Relaxed structures: PbSnS2

The amount of Cu in PbSnS2 was varied, by putting it in place of one Sn atom in cells of 32 and 16 atoms. In each cell the atoms and the lattice relaxed.

PbSnS2 (R-3m), relaxed in r2SCAN (our DFT code):
{"group": "R-3m", "cell": {"a": 4.167, "c": 40.848}, "sites": [["Pb", "6c", 0, 0, 0.3761], ["S", "3a", 0, 0, 0], ["S", "3b", 0, 0, 0.5], ["S", "6c", 0, 0, 0.2473], ["Sn", "6c", 0, 0, 0.1262]]}

PbSnS2 (R-3m), relaxed in PBEsol (our DFT code):
{"group": "R-3m", "cell": {"a": 4.115, "c": 40.348}, "sites": [["Pb", "6c", 0, 0, 0.3762], ["S", "3a", 0, 0, 0], ["S", "3b", 0, 0, 0.5], ["S", "6c", 0, 0, 0.2472], ["Sn", "6c", 0, 0, 0.1263]]}

PbSnS2 (R-3m), relaxed in optPBE-vdW (VASP):
{"group": "R-3m", "cell": {"a": 4.213, "c": 41.293}, "sites": [["Pb", "6c", 0, 0, 0.376], ["S", "3a", 0, 0, 0], ["S", "3b", 0, 0, 0.5], ["S", "6c", 0, 0, 0.2477], ["Sn", "6c", 0, 0, 0.126]]}

PbSnS2 (R-3m), relaxed in r2SCAN+rVV10 (our DFT code):
{"group": "R-3m", "cell": {"a": 4.144, "c": 40.619}, "sites": [["Pb", "6c", 0, 0, 0.3762], ["S", "3a", 0, 0, 0], ["S", "3b", 0, 0, 0.5], ["S", "6c", 0, 0, 0.2473], ["Sn", "6c", 0, 0, 0.1262]]}

PbSnS2 (R-3m), relaxed in HSE06 (our DFT code):
{"group": "R-3m", "cell": {"a": 4.164, "c": 40.805}, "sites": [["Pb", "6c", 0, 0, 0.3761], ["S", "3a", 0, 0, 0], ["S", "3b", 0, 0, 0.5], ["S", "6c", 0, 0, 0.2475], ["Sn", "6c", 0, 0, 0.1261]]}

Cu substituting for Sn in PbSnS2 (R-3m), 12.5% Cu, relaxed in r2SCAN (our DFT code):
{"group": "R3m", "cell": {"a": 8.344, "c": 40.574}, "sites": [["Cu", "3a", 0, 0, 0.1542], ["Pb", "3a", 0, 0, 0.376], ["Pb", "3a", 0, 0, 0.6242], ["Pb", "9b", 0.0013, 0.5007, 0.3767], ["Pb", "9b", 0.0037, 0.5019, 0.6235], ["S", "3a", 0, 0, 0.245], ["S", "3a", 0, 0, 0.4967], ["S", "3a", 0, 0, 0.7508], ["S", "3a", 0, 0, 0.999], ["S", "9b", 0.1746, 0.3493, 0.333], ["S", "9b", 0.1757, 0.3514, 0.5807], ["S", "9b", 0.1766, 0.3533, 0.0857], ["S", "9b", 0.1792, 0.3583, 0.8317], ["Sn", "3a", 0, 0, 0.8768], ["Sn", "9b", 0.0131, 0.5066, 0.1238], ["Sn", "9b", 0.0134, 0.5067, 0.8707]]}

Cu substituting for Sn in PbSnS2 (R-3m), 12.5% Cu, relaxed in PBEsol (our DFT code):
{"group": "R3m", "cell": {"a": 8.186, "c": 40.201}, "sites": [["Cu", "3a", 0, 0, 0.1541], ["Pb", "3a", 0, 0, 0.3766], ["Pb", "3a", 0, 0, 0.6239], ["Pb", "9b", 0.1669, 0.3338, 0.9572], ["Pb", "9b", 0.1688, 0.3376, 0.711], ["S", "3a", 0, 0, 0.0002], ["S", "3a", 0, 0, 0.2467], ["S", "3a", 0, 0, 0.4987], ["S", "3a", 0, 0, 0.7525], ["S", "9b", 0.1703, 0.3406, 0.5788], ["S", "9b", 0.1705, 0.3411, 0.3319], ["S", "9b", 0.1715, 0.3431, 0.0852], ["S", "9b", 0.1756, 0.3511, 0.83], ["Sn", "3a", 0, 0, 0.8743], ["Sn", "9b", 0.0042, 0.5021, 0.872], ["Sn", "9b", 0.005, 0.5025, 0.1249]]}

Cu substituting for Sn in PbSnS2 (R-3m), 12.5% Cu, relaxed in optPBE-vdW (VASP):
{"group": "R3m", "cell": {"a": 8.376, "c": 41.176}, "sites": [["Cu", "3a", 0, 0, 0.8475], ["Pb", "3a", 0, 0, 0.3754], ["Pb", "3a", 0, 0, 0.6231], ["Pb", "9b", 0.0006, 0.5003, 0.3758], ["Pb", "9b", 0.0044, 0.5022, 0.6224], ["S", "3a", 0, 0, 0.0001], ["S", "3a", 0, 0, 0.2481], ["S", "3a", 0, 0, 0.5015], ["S", "3a", 0, 0, 0.7534], ["S", "9b", 0.0081, 0.504, 0.0016], ["S", "9b", 0.0092, 0.5046, 0.7542], ["S", "9b", 0.0099, 0.5049, 0.2487], ["S", "9b", 0.0191, 0.5096, 0.5032], ["Sn", "3a", 0, 0, 0.1244], ["Sn", "9b", 0.1693, 0.3385, 0.2085], ["Sn", "9b", 0.1693, 0.3386, 0.4612]]}

Cu substituting for Sn in PbSnS2 (R-3m), 12.5% Cu, relaxed in r2SCAN+rVV10 (our DFT code):
{"group": "R3m", "cell": {"a": 8.247, "c": 40.366}, "sites": [["Cu", "3a", 0, 0, 0.1521], ["Pb", "3a", 0, 0, 0.3768], ["Pb", "3a", 0, 0, 0.6241], ["Pb", "9b", 0.1668, 0.3336, 0.9572], ["Pb", "9b", 0.1688, 0.3376, 0.7111], ["S", "3a", 0, 0, 0.0002], ["S", "3a", 0, 0, 0.2464], ["S", "3a", 0, 0, 0.4986], ["S", "3a", 0, 0, 0.7525], ["S", "9b", 0.1713, 0.3425, 0.332], ["S", "9b", 0.1718, 0.3437, 0.5789], ["S", "9b", 0.1721, 0.3441, 0.0854], ["S", "9b", 0.177, 0.354, 0.8301], ["Sn", "3a", 0, 0, 0.8752], ["Sn", "9b", 0.0052, 0.5026, 0.125], ["Sn", "9b", 0.0063, 0.5032, 0.8715]]}

Cu substituting for Sn in PbSnS2 (R-3m), 12.5% Cu, relaxed in HSE06 (our DFT code):
{"group": "R3m", "cell": {"a": 8.343, "c": 40.793}, "sites": [["Cu", "3a", 0, 0, 0.154], ["Pb", "3a", 0, 0, 0.376], ["Pb", "3a", 0, 0, 0.6248], ["Pb", "9b", 0.0047, 0.5024, 0.376], ["Pb", "9b", 0.0065, 0.5033, 0.6232], ["S", "3a", 0, 0, 0.2444], ["S", "3a", 0, 0, 0.4959], ["S", "3a", 0, 0, 0.7494], ["S", "3a", 0, 0, 0.998], ["S", "9b", 0.175, 0.35, 0.3336], ["S", "9b", 0.1752, 0.3504, 0.5819], ["S", "9b", 0.1775, 0.3549, 0.8327], ["S", "9b", 0.1777, 0.3554, 0.0856], ["Sn", "3a", 0, 0, 0.8783], ["Sn", "9b", 0.0173, 0.5086, 0.1232], ["Sn", "9b", 0.0177, 0.5088, 0.8702]]}

Cu substituting for Sn in PbSnS2 (R-3m), 25% Cu, relaxed in r2SCAN (our DFT code) (doubtful: two programs disagree under PBEsol):
16
Lattice="4.0483 0 0 -2.0242 -3.5059 0 2.0242 1.1686 -27.7351" pbc="T T T"
S 0 -2.337 -27.549
Pb 4.048 0 -25.774
S 2.024 -1.169 -23.736
Cu 0 -2.337 -23.569
S 4.048 0 -20.753
Sn 2.024 -1.169 -19.449
S 0 -2.337 -17.445
Pb 4.048 0 -15.854
S 2.024 -1.169 -13.762
Pb 0 -2.337 -12.17
S 4.048 0 -10.106
Sn 2.024 -1.169 -8.585
S 0 -2.337 -6.749
Sn 4.048 0 -5.172
S 2.024 -1.169 -3.412
Pb 0 -2.337 -1.663

Cu substituting for Sn in PbSnS2 (R-3m), 25% Cu, relaxed in PBEsol (our DFT code) (doubtful: two programs disagree under PBEsol):
16
Lattice="4.0037 0 0 -2.0018 -3.4673 0 2.0018 1.1558 -27.1361" pbc="T T T"
S 0 -2.312 -26.903
Pb 4.004 0 -25.127
S 2.002 -1.156 -23.112
Cu 0 -2.312 -22.962
S 4.004 0 -20.355
Sn 2.002 -1.156 -19.029
S 0 -2.312 -17.162
Pb 4.004 0 -15.515
S 2.002 -1.156 -13.564
Pb 0 -2.312 -11.918
S 4.004 0 -9.98
Sn 2.002 -1.156 -8.416
S 0 -2.312 -6.657
Sn 4.004 0 -5.047
S 2.002 -1.156 -3.337
Pb 0 -2.312 -1.575

Cu substituting for Sn in PbSnS2 (R-3m), 25% Cu, relaxed in optPBE-vdW (VASP):
16
Lattice="4.1073 0 0 -2.0536 -3.557 0 2.0536 1.1857 -27.8293" pbc="T T T"
S 0 -2.371 -27.602
Pb 4.107 0 -25.839
S 2.054 -1.186 -23.78
Cu 0 -2.371 -23.55
S 4.107 0 -20.88
Sn 2.054 -1.186 -19.544
S 0 -2.371 -17.516
Pb 4.107 0 -15.913
S 2.054 -1.186 -13.846
Pb 0 -2.371 -12.232
S 4.107 0 -10.195
Sn 2.054 -1.186 -8.643
S 0 -2.371 -6.786
Sn 4.107 0 -5.185
S 2.054 -1.186 -3.39
Pb 0 -2.371 -1.647

Cu substituting for Sn in PbSnS2 (R-3m), 25% Cu, relaxed in r2SCAN+rVV10 (our DFT code):
16
Lattice="4.0288 0 0 -2.0144 -3.4891 0 2.0144 1.163 -27.3519" pbc="T T T"
S 0 -2.326 -27.121
Pb 4.029 0 -25.343
S 2.014 -1.163 -23.34
Cu 0 -2.326 -23.12
S 4.029 0 -20.536
Sn 2.014 -1.163 -19.221
S 0 -2.326 -17.279
Pb 4.029 0 -15.665
S 2.014 -1.163 -13.636
Pb 0 -2.326 -12.022
S 4.029 0 -10.016
Sn 2.014 -1.163 -8.477
S 0 -2.326 -6.679
Sn 4.029 0 -5.087
S 2.014 -1.163 -3.354
Pb 0 -2.326 -1.596
